Relaxed structures: Ti2InN

In Ti2InN, one In atom in 8 was replaced by Na or Nb. All runs used one cell of 32 atoms, in which the atoms and the lattice relaxed.

Ti2InN (P63/mmc), relaxed in HISS:
{"group": "P6_3/mmc", "cell": {"a": 3.026, "c": 14.044}, "sites": [["In", "2c", "1/3", "2/3", 0.25], ["N", "2a", 0, 0, 0], ["Ti", "4f", "1/3", "2/3", 0.58]]}

Na substituting for In in Ti2InN (P63/mmc), 1 in 8, relaxed in r2SCAN:
{"group": "P-6m2", "cell": {"a": 6.157, "c": 14.068}, "sites": [["In", "1f", "2/3", "1/3", 0.5], ["In", "3j", 0.001, 0.5005, 0], ["In", "3k", 0.1667, 0.3335, 0.5], ["N", "2h", "1/3", "2/3", 0.2504], ["N", "6n", 0.335, 0.1675, 0.2521], ["Na", "1a", 0, 0, 0], ["Ti", "2g", 0, 0, 0.3302], ["Ti", "2i", "2/3", "1/3", 0.1716], ["Ti", "6n", 0.1656, 0.3313, 0.1755], ["Ti", "6n", 0.5005, 0.001, 0.3301]]}

Na substituting for In in Ti2InN (P63/mmc), 1 in 8, relaxed in PBEsol:
{"group": "P-6m2", "cell": {"a": 6.128, "c": 13.924}, "sites": [["In", "1f", "2/3", "1/3", 0.5], ["In", "3j", 0.0008, 0.5004, 0], ["In", "3k", 0.1665, 0.3331, 0.5], ["N", "2h", "1/3", "2/3", 0.2508], ["N", "6n", 0.3348, 0.1674, 0.2518], ["Na", "1a", 0, 0, 0], ["Ti", "2g", 0, 0, 0.3293], ["Ti", "2i", "2/3", "1/3", 0.1722], ["Ti", "6n", 0.1666, 0.3331, 0.1758], ["Ti", "6n", 0.5006, 0.0012, 0.3297]]}

Na substituting for In in Ti2InN (P63/mmc), 1 in 8, relaxed in r2SCAN+D3(BJ):
{"group": "P-6m2", "cell": {"a": 6.112, "c": 14.012}, "sites": [["In", "1f", "2/3", "1/3", 0.5], ["In", "3j", 0.0011, 0.5005, 0], ["In", "3k", 0.1667, 0.3335, 0.5], ["N", "2h", "1/3", "2/3", 0.25], ["N", "6n", 0.3349, 0.1674, 0.2519], ["Na", "1a", 0, 0, 0], ["Ti", "2g", 0, 0, 0.3308], ["Ti", "2i", "2/3", "1/3", 0.1707], ["Ti", "6n", 0.1656, 0.3312, 0.1744], ["Ti", "6n", 0.5004, 0.0008, 0.3307]]}

Na substituting for In in Ti2InN (P63/mmc), 1 in 8, relaxed in HSE06:
{"group": "P-6m2", "cell": {"a": 6.136, "c": 13.998}, "sites": [["In", "1f", "2/3", "1/3", 0.5], ["In", "3j", 0.0011, 0.5006, 0], ["In", "3k", 0.1668, 0.3336, 0.5], ["N", "2h", "1/3", "2/3", 0.2504], ["N", "6n", 0.3348, 0.1674, 0.2522], ["Na", "1a", 0, 0, 0], ["Ti", "2g", 0, 0, 0.3297], ["Ti", "2i", "2/3", "1/3", 0.1725], ["Ti", "6n", 0.1652, 0.3304, 0.1762], ["Ti", "6n", 0.5005, 0.001, 0.3293]]}

Na substituting for In in Ti2InN (P63/mmc), 1 in 8, relaxed in HISS:
{"group": "P-6m2", "cell": {"a": 6.107, "c": 13.956}, "sites": [["In", "1f", "2/3", "1/3", 0.5], ["In", "3j", 0.0014, 0.5007, 0], ["In", "3k", 0.167, 0.334, 0.5], ["N", "2h", "1/3", "2/3", 0.25], ["N", "6n", 0.3347, 0.1674, 0.2524], ["Na", "1a", 0, 0, 0], ["Ti", "2g", 0, 0, 0.3305], ["Ti", "2i", "2/3", "1/3", 0.1724], ["Ti", "6n", 0.1643, 0.3286, 0.1758], ["Ti", "6n", 0.5003, 0.0007, 0.3295]]}

Nb substituting for In in Ti2InN (P63/mmc), 1 in 8, relaxed in r2SCAN:
{"group": "P-6m2", "cell": {"a": 6.112, "c": 14.053}, "sites": [["In", "1f", "2/3", "1/3", 0.5], ["In", "3j", 0.0038, 0.5019, 0], ["In", "3k", 0.1673, 0.3346, 0.5], ["N", "2h", "1/3", "2/3", 0.2502], ["N", "6n", 0.334, 0.167, 0.2502], ["Nb", "1a", 0, 0, 0], ["Ti", "2g", 0, 0, 0.3308], ["Ti", "2i", "2/3", "1/3", 0.1693], ["Ti", "6n", 0.1634, 0.3267, 0.1701], ["Ti", "6n", 0.5003, 0.0006, 0.3295]]}

Nb substituting for In in Ti2InN (P63/mmc), 1 in 8, relaxed in PBEsol:
{"group": "P-6m2", "cell": {"a": 6.07, "c": 13.94}, "sites": [["In", "1f", "2/3", "1/3", 0.5], ["In", "3j", 0.0032, 0.5016, 0], ["In", "3k", 0.1672, 0.3345, 0.5], ["N", "2h", "1/3", "2/3", 0.2499], ["N", "6n", 0.3339, 0.1669, 0.2502], ["Nb", "1a", 0, 0, 0], ["Ti", "2g", 0, 0, 0.3305], ["Ti", "2i", "2/3", "1/3", 0.1697], ["Ti", "6n", 0.1635, 0.327, 0.17], ["Ti", "6n", 0.5002, 0.0004, 0.3292]]}

Nb substituting for In in Ti2InN (P63/mmc), 1 in 8, relaxed in r2SCAN+D3(BJ):
{"group": "P-6m2", "cell": {"a": 6.077, "c": 13.982}, "sites": [["In", "1f", "2/3", "1/3", 0.5], ["In", "3j", 0.0038, 0.5019, 0], ["In", "3k", 0.1673, 0.3345, 0.5], ["N", "2h", "1/3", "2/3", 0.2503], ["N", "6n", 0.334, 0.167, 0.2502], ["Nb", "1a", 0, 0, 0], ["Ti", "2g", 0, 0, 0.3312], ["Ti", "2i", "2/3", "1/3", 0.1687], ["Ti", "6n", 0.1636, 0.3271, 0.1696], ["Ti", "6n", 0.5003, 0.0006, 0.33]]}

Nb substituting for In in Ti2InN (P63/mmc), 1 in 8, relaxed in HSE06:
{"group": "P-6m2", "cell": {"a": 6.083, "c": 14.007}, "sites": [["In", "1f", "2/3", "1/3", 0.5], ["In", "3j", 0.0041, 0.502, 0], ["In", "3k", 0.1674, 0.3349, 0.5], ["N", "2h", "1/3", "2/3", 0.2503], ["N", "6n", 0.334, 0.167, 0.2499], ["Nb", "1a", 0, 0, 0], ["Ti", "2g", 0, 0, 0.3305], ["Ti", "2i", "2/3", "1/3", 0.1698], ["Ti", "6n", 0.1634, 0.3268, 0.1704], ["Ti", "6n", 0.5005, 0.001, 0.3292]]}

Nb substituting for In in Ti2InN (P63/mmc), 1 in 8, relaxed in HISS:
{"group": "P-6m2", "cell": {"a": 6.053, "c": 13.981}, "sites": [["In", "1f", "2/3", "1/3", 0.5], ["In", "3j", 0.0046, 0.5023, 0], ["In", "3k", 0.1674, 0.3348, 0.5], ["N", "2h", "1/3", "2/3", 0.2505], ["N", "6n", 0.3339, 0.1669, 0.2498], ["Nb", "1a", 0, 0, 0], ["Ti", "2g", 0, 0, 0.3308], ["Ti", "2i", "2/3", "1/3", 0.1693], ["Ti", "6n", 0.1639, 0.3277, 0.1703], ["Ti", "6n", 0.5005, 0.0011, 0.3296]]}
